Relaxed structures: CdSnGePAs

In CdSnGePAs, one As atom in 7 was replaced by S or Te. All runs used one cell of 35 atoms, in which the atoms and the lattice relaxed.

CdSnGePAs (P1), relaxed in HISS:
35
Lattice="7.7207 -2.5016 6.0806 7.8824 -2.5172 -6.0397 3.6305 7.5918 6.0552" pbc="T T T"
Ge 12.717 -3.155 -1.686
P 6.915 -1.709 -1.713
P 10.789 -1.701 -1.705
Ge 8.735 1.888 -1.702
Cd 3.886 0.031 0.013
Cd 7.759 0.038 0.021
Cd 11.633 0.046 0.029
Sn 10.744 -3.222 2.007
Sn 14.618 -3.214 2.015
Sn 2.888 1.812 1.982
Sn 6.762 1.82 1.99
Sn 10.636 1.828 1.998
Sn 14.51 1.836 2.006
As 4.816 3.565 2.043
As 4.924 -1.486 2.051
As 8.798 -1.478 2.059
As 12.671 -1.47 2.067
As 8.689 3.573 2.051
As 12.563 3.581 2.059
P 6.78 0.825 4.342
Ge 4.727 4.413 4.345
P 6.672 5.875 4.334
Ge 8.709 -0.63 4.362
Ge 12.582 -0.622 4.37
P 10.654 0.832 4.35
P 14.528 0.84 4.359
Ge 8.6 4.421 4.353
Ge 12.474 4.429 4.361
Cd 7.733 -2.479 6.085
Cd 7.624 2.572 6.077
Cd 11.498 2.58 6.085
Cd 15.372 2.588 6.093
As 8.663 1.055 8.115
Sn 10.501 4.361 8.054
P 10.519 3.366 10.406

S substituting for As in CdSnGePAs (P1), 1 in 7, relaxed in r2SCAN:
35
Lattice="7.6869 -2.5872 6.0984 7.866 -2.5919 -6.0764 3.5677 7.6962 6.0692" pbc="T T T"
Ge 12.66 -3.231 -1.696
P 10.729 -1.758 -1.697
P 6.9 -1.737 -1.73
Ge 8.672 1.893 -1.664
Cd 0.242 0.016 -0.004
Cd 4.016 -0.021 -0.04
Cd 7.741 -0.022 0.042
Cd 11.633 -0.002 0.015
Sn 10.702 -3.354 1.963
Sn 14.544 -3.373 1.962
As 8.741 -1.578 2.032
Sn 2.795 1.762 1.964
Sn 6.677 1.82 1.97
Sn 10.522 1.776 1.958
Sn 14.426 1.777 1.99
As 4.699 3.593 2.028
As 8.617 3.613 2.022
As 4.895 -1.51 2.056
As 12.633 -1.535 2.055
As 12.466 3.547 2.051
S 16.439 -1.605 2.185
Ge 8.653 -0.686 4.339
Ge 4.648 4.468 4.349
Ge 8.521 4.468 4.347
P 6.593 5.95 4.327
Ge 12.49 -0.664 4.373
P 6.756 0.819 4.374
P 10.568 0.808 4.36
P 14.45 0.795 4.374
Ge 12.364 4.447 4.371
Cd 7.559 2.599 6.098
Cd 11.456 2.564 6.082
Cd 15.353 2.558 6.074
Sn 10.364 4.332 8.049
P 10.424 3.381 10.453

S substituting for As in CdSnGePAs (P1), 1 in 7, relaxed in PBEsol:
35
Lattice="7.6507 -2.5678 6.0151 7.8453 -2.5898 -6.0213 3.5288 7.6193 6.0061" pbc="T T T"
Ge 12.61 -3.217 -1.674
P 10.681 -1.753 -1.685
P 6.868 -1.726 -1.716
Ge 8.626 1.851 -1.64
Cd 0.285 -0.002 -0.01
Cd 4.014 -0.036 -0.049
Cd 7.698 -0.039 0.023
Cd 11.604 -0.04 -0.006
Sn 10.655 -3.354 1.899
Sn 14.469 -3.392 1.872
Sn 2.754 1.726 1.907
Sn 10.45 1.719 1.892
Sn 14.351 1.724 1.926
Sn 6.633 1.788 1.923
As 8.71 -1.562 1.971
As 4.881 -1.479 2.02
As 12.587 -1.526 2.004
As 12.398 3.493 2.016
As 4.663 3.562 1.997
As 8.578 3.584 1.993
S 16.361 -1.606 2.119
Ge 8.603 -0.692 4.283
Ge 12.425 -0.668 4.325
P 6.72 0.819 4.335
P 10.505 0.796 4.307
P 14.376 0.778 4.319
Ge 4.602 4.422 4.324
Ge 8.465 4.406 4.33
Ge 12.288 4.386 4.337
P 6.541 5.888 4.295
Cd 11.406 2.513 6.001
Cd 15.295 2.499 5.984
Cd 7.575 2.527 6.059
Sn 10.289 4.268 7.931
P 10.351 3.357 10.346

S substituting for As in CdSnGePAs (P1), 1 in 7, relaxed in HSE06:
35
Lattice="7.6616 -2.5979 6.1034 7.8518 -2.5945 -6.0926 3.5424 7.6801 6.0711" pbc="T T T"
Ge 12.634 -3.239 -1.711
P 10.706 -1.769 -1.71
P 6.888 -1.742 -1.742
Ge 8.647 1.882 -1.678
Cd 0.224 0.017 -0.003
Cd 3.994 -0.027 -0.043
Cd 7.722 -0.033 0.041
Cd 11.599 -0.012 0.007
Sn 10.672 -3.363 1.958
Sn 14.503 -3.389 1.967
As 8.715 -1.591 2.031
Sn 2.776 1.749 1.979
Sn 6.648 1.806 1.971
Sn 10.486 1.76 1.956
Sn 14.378 1.756 1.986
As 12.425 3.53 2.04
As 4.677 3.578 2.028
As 8.586 3.596 2.014
As 4.881 -1.515 2.058
As 12.6 -1.549 2.051
S 16.393 -1.629 2.192
Ge 8.626 -0.698 4.335
P 10.535 0.793 4.346
Ge 4.628 4.458 4.344
Ge 8.488 4.455 4.335
P 6.566 5.937 4.308
Ge 12.451 -0.68 4.367
P 6.736 0.811 4.365
P 14.405 0.774 4.358
Ge 12.32 4.425 4.359
Cd 11.414 2.542 6.081
Cd 15.297 2.532 6.069
Cd 7.526 2.59 6.099
Sn 10.315 4.307 8.052
P 10.382 3.358 10.446

S substituting for As in CdSnGePAs (P1), 1 in 7, relaxed in HISS:
35
Lattice="7.6151 -2.5943 6.083 7.7984 -2.5714 -6.0568 3.5244 7.6372 6.0325" pbc="T T T"
Ge 12.556 -3.224 -1.701
P 10.641 -1.764 -1.697
P 6.847 -1.734 -1.732
Ge 8.595 1.88 -1.671
Cd 0.205 0.034 0.005
Cd 3.955 -0.014 -0.034
Cd 7.678 -0.023 0.047
Cd 11.519 0.002 0.014
Sn 14.415 -3.366 1.984
Sn 10.605 -3.343 1.967
As 8.656 -1.595 2.031
As 12.52 -1.549 2.05
Sn 2.768 1.74 1.984
Sn 14.29 1.745 1.989
Sn 6.606 1.794 1.97
Sn 10.427 1.755 1.961
As 12.351 3.507 2.029
As 4.649 3.554 2.016
As 8.529 3.566 2
As 4.848 -1.523 2.051
S 16.294 -1.633 2.205
Ge 8.575 -0.7 4.316
Ge 12.378 -0.683 4.348
P 6.697 0.796 4.341
P 10.474 0.779 4.326
P 14.319 0.762 4.339
Ge 4.607 4.434 4.311
Ge 8.439 4.438 4.296
Ge 12.248 4.398 4.329
P 6.53 5.906 4.275
Cd 15.197 2.523 6.048
Cd 11.334 2.531 6.055
Cd 7.469 2.595 6.051
Sn 10.253 4.276 8.022
P 10.325 3.323 10.393

Te substituting for As in CdSnGePAs (P1), 1 in 7, relaxed in r2SCAN:
35
Lattice="7.7937 -2.6072 6.1355 7.9467 -2.6092 -6.0756 3.6163 7.7228 6.094" pbc="T T T"
Ge 12.816 -3.299 -1.672
P 6.966 -1.777 -1.714
P 10.882 -1.808 -1.662
Ge 8.773 1.978 -1.529
Cd 4.092 -0.067 -0.057
Cd 0.233 0.013 -0.019
Cd 11.737 -0.017 0.043
Cd 7.784 -0.047 0.059
Sn 14.57 -3.533 1.982
Sn 10.799 -3.336 2.003
Sn 3.026 1.656 1.99
Sn 6.792 1.817 1.99
Sn 10.692 1.788 2.004
As 8.741 3.597 2.044
As 4.981 -1.567 2.069
As 12.768 -1.567 2.079
As 8.849 -1.545 2.09
Sn 14.579 1.8 2.063
As 4.825 3.594 2.055
As 12.626 3.586 2.09
P 6.679 5.97 4.335
Ge 8.78 -0.654 4.411
Ge 12.657 -0.694 4.405
P 6.822 0.796 4.376
P 10.743 0.808 4.405
P 14.607 0.805 4.449
Ge 4.722 4.482 4.377
Ge 8.606 4.474 4.372
Ge 12.517 4.455 4.416
Cd 7.39 2.7 6.017
Cd 11.637 2.554 6.147
Cd 15.489 2.564 6.172
Te 8.732 1.023 8.135
Sn 10.552 4.355 8.115
P 10.611 3.401 10.526

Te substituting for As in CdSnGePAs (P1), 1 in 7, relaxed in PBEsol:
35
Lattice="7.7656 -2.5823 6.0547 7.9276 -2.6084 -6.018 3.5809 7.6371 6.0371" pbc="T T T"
P 6.936 -1.77 -1.701
Ge 12.771 -3.296 -1.647
P 10.842 -1.81 -1.641
Ge 8.741 1.922 -1.487
Cd 4.103 -0.091 -0.066
Cd 7.738 -0.078 0.042
Cd 11.703 -0.056 0.026
Cd 0.283 -0.001 -0.025
Sn 14.512 -3.549 1.897
Sn 10.762 -3.314 1.939
Sn 2.99 1.614 1.94
Sn 10.636 1.734 1.946
Sn 6.755 1.786 1.935
As 12.744 -1.551 2.024
As 4.978 -1.539 2.029
As 8.824 -1.516 2.041
Sn 14.515 1.745 2.03
As 4.793 3.559 2.027
As 8.713 3.567 2.016
As 12.574 3.535 2.064
P 6.786 0.783 4.323
P 6.635 5.904 4.301
Ge 12.602 -0.704 4.358
Ge 8.747 -0.648 4.368
P 10.698 0.798 4.357
P 14.547 0.772 4.416
Ge 4.688 4.431 4.354
Ge 8.553 4.401 4.363
Ge 12.449 4.387 4.395
Cd 7.307 2.64 5.965
Cd 11.598 2.496 6.076
Cd 15.417 2.5 6.1
Te 8.693 1.03 8.024
Sn 10.496 4.281 8.006
P 10.556 3.37 10.426

Te substituting for As in CdSnGePAs (P1), 1 in 7, relaxed in HSE06:
35
Lattice="7.7624 -2.6201 6.1374 7.9277 -2.6141 -6.0904 3.5861 7.7079 6.0933" pbc="T T T"
Ge 12.779 -3.309 -1.688
P 6.948 -1.783 -1.729
P 10.848 -1.821 -1.68
Ge 8.74 1.97 -1.539
Cd 4.067 -0.074 -0.059
Cd 0.219 0.013 -0.013
Cd 11.697 -0.031 0.032
Cd 7.759 -0.062 0.06
Sn 14.513 -3.551 1.98
Sn 10.761 -3.349 1.997
Sn 3.004 1.643 1.997
Sn 6.755 1.801 1.991
Sn 10.645 1.767 1.999
Sn 14.519 1.769 2.048
As 8.702 3.578 2.032
As 4.961 -1.572 2.07
As 8.815 -1.562 2.092
As 12.724 -1.581 2.073
As 4.796 3.581 2.051
As 12.575 3.563 2.078
P 6.645 5.954 4.316
Ge 8.743 -0.666 4.408
Ge 12.606 -0.71 4.398
P 6.795 0.79 4.369
P 10.698 0.792 4.39
P 14.55 0.784 4.428
Ge 12.461 4.43 4.401
Ge 4.694 4.471 4.368
Ge 8.567 4.462 4.353
Cd 7.396 2.683 6.02
Cd 11.577 2.533 6.144
Cd 15.421 2.537 6.161
Sn 10.49 4.33 8.116
Te 8.691 1 8.154
P 10.558 3.378 10.516

Te substituting for As in CdSnGePAs (P1), 1 in 7, relaxed in HISS:
35
Lattice="7.7111 -2.6193 6.1119 7.873 -2.5923 -6.0533 3.5655 7.6717 6.0495" pbc="T T T"
Ge 12.695 -3.289 -1.68
P 6.905 -1.776 -1.718
P 10.778 -1.811 -1.67
Ge 8.683 1.974 -1.542
Cd 4.028 -0.058 -0.051
Cd 0.199 0.026 -0.007
Cd 11.619 -0.017 0.038
Cd 7.717 -0.049 0.062
Sn 14.419 -3.532 1.994
Sn 10.688 -3.34 2.005
Sn 2.988 1.639 1.996
Sn 6.708 1.789 1.988
Sn 10.576 1.762 1.998
Sn 14.422 1.762 2.04
As 8.639 3.55 2.017
As 4.765 3.56 2.035
As 4.922 -1.579 2.064
As 8.753 -1.571 2.085
As 12.632 -1.587 2.071
As 12.491 3.541 2.06
P 6.753 0.78 4.345
Ge 4.667 4.45 4.332
Ge 8.514 4.447 4.313
P 6.605 5.925 4.284
Ge 8.685 -0.671 4.381
Ge 12.527 -0.712 4.374
P 10.628 0.778 4.364
P 14.455 0.777 4.4
Ge 12.384 4.408 4.364
Cd 7.368 2.675 5.984
Cd 11.493 2.528 6.111
Cd 15.325 2.533 6.128
Te 8.634 0.977 8.113
Sn 10.419 4.305 8.077
P 10.493 3.347 10.453
